Computed properties of ZrCo4P2 (P42/mnm)

The starting structure is a calculated one from the Alexandria database (agm003457206).

How was it computed?
We optimised the atoms and lattice with plane-wave PBEsol, keeping the symmetry. We then ran the hybrid HSE06 on the result. For comparison we relaxed it with the machine-learned potential PET-OMat-S.

Computing times, on virtual CPUs of a shared AMD EPYC server
Method | k-points | One run
PBEsol | 5×5×9 | 74 s on 1 CPU
r2SCAN | 5×5×9 | 60 s on 1 CPU
HSE06 | 5×5×9 | 59 s on 16 CPUs
PET-OMat-S | n/a | under 1 s on 1 CPU
PBEsol+DMFT (w2dynamics) | 10×6×6 | not given
One run is the wall time to compute the 14-atom cell from scratch, at fixed geometry with those k-points, plus any analysis of its bands, orbitals and charges, which differs between methods. DMFT's k-points and times are for primitive cells, which can have fewer atoms, and one run covers its bands and all the iterations of its loop.

The formation energy's elemental references include orthorhombic P. HSE06 tends to make a metal's bands too wide and its moments too large, so a GGA is often nearer to measurement. The density of states is a broadened average over interpolated bands, and can be 20% or more from the value at the Fermi level itself. The spins were started parallel, and another order may lie lower.

Where are the atoms?
The crystal is tetragonal (P42/mnm). Its primitive cell in extended XYZ format, in Å:
14
Lattice="6.8154 0 0 0 6.8154 0 0 0 3.4919" pbc="T T T"
P 1.885 1.885 0
P 4.93 4.93 0
P 1.522 5.293 1.746
P 5.293 1.522 1.746
Co 1.113 3.955 0
Co 5.702 2.86 0
Co 6.268 4.521 1.746
Co 0.548 2.294 1.746
Co 4.521 6.268 1.746
Co 2.294 0.548 1.746
Co 2.86 5.702 0
Co 3.955 1.113 0
Zr 0 0 0
Zr 3.408 3.408 1.746

What is known of its stability?
At 0 K, PBEsol finds no imaginary vibration at the zone centre.

What does the calculation predict?
Property | Method and value
Formation energy (eV/atom) | PBEsol gives −0.859, PET-OMat-S gives −0.775
Spin moment per atom (μB) | PBEsol gives 0.14, HSE06 gives 0.90
Volume per atom (Å³) | PBEsol gives 11.59, PET-OMat-S gives 11.98
Bulk modulus (GPa) | PBEsol gives 243, PET-OMat-S gives 211
Density of states within 0.4 eV of E_F (states/eV per atom) | PBEsol gives 1.07, HSE06 gives 0.20

It has no band gap in PBEsol, and the states at the Fermi level are mainly Co d. It has none in HSE06 either. Dynamical mean-field theory (PBEsol+DMFT in w2dynamics; U = 7.3 eV and J = 0.88 eV on Co d; a static U of 2 eV on P p) describes the paramagnet at 600 K. Such results depend on U and J, and some true Mott insulators stay metals. The paramagnet is a Fermi liquid. It has a mass enhancement of 1.4 and no large unscreened d moment.